Relaxed structures: Cd2SSe

In Cd2SSe, one S atom in 9 was replaced by P or Cl. All runs used one cell of 36 atoms, in which the atoms and the lattice relaxed.

P substituting for S in Cd2SSe (P3m1), 1 in 9, spin-polarized, relaxed in PBE (Quantum ESPRESSO):
{"group": "R3m", "cell": {"a": 12.862, "c": 21.077}, "sites": [["Cd", "3a", 0, 0, 0.2256], ["Cd", "3a", 0, 0, 0.5584], ["Cd", "3a", 0, 0, 0.8962], ["Cd", "9b", 0.2164, 0.1082, 0.0517], ["Cd", "9b", 0.2219, 0.4437, 0.0511], ["Cd", "9b", 0.2222, 0.4444, 0.3847], ["Cd", "18c", 0.0012, 0.3335, 0.5597], ["P", "3a", 0, 0, 0.0151], ["S", "3a", 0, 0, 0.3479], ["S", "3a", 0, 0, 0.6805], ["S", "18c", 0.0008, 0.3341, 0.3482], ["Se", "9b", 0.2213, 0.1106, 0.8454], ["Se", "9b", 0.2214, 0.4429, 0.8474], ["Se", "9b", 0.222, 0.4441, 0.1794]]}

Cl substituting for S in Cd2SSe (P3m1), 1 in 9, relaxed in PBE (Quantum ESPRESSO):
{"group": "R3m", "cell": {"a": 12.974, "c": 21.138}, "sites": [["Cd", "3a", 0, 0, 0.2256], ["Cd", "3a", 0, 0, 0.5607], ["Cd", "3a", 0, 0, 0.8808], ["Cd", "9b", 0.2103, 0.4207, 0.7217], ["Cd", "9b", 0.2201, 0.11, 0.3863], ["Cd", "9b", 0.2222, 0.4444, 0.3847], ["Cd", "18c", 0.0017, 0.3336, 0.2255], ["Cl", "3a", 0, 0, 0.0138], ["S", "3a", 0, 0, 0.3473], ["S", "3a", 0, 0, 0.6827], ["S", "18c", 0.0005, 0.3314, 0.3476], ["Se", "9b", 0.2207, 0.4415, 0.5135], ["Se", "9b", 0.2209, 0.1105, 0.5137], ["Se", "9b", 0.2221, 0.1111, 0.1802]]}
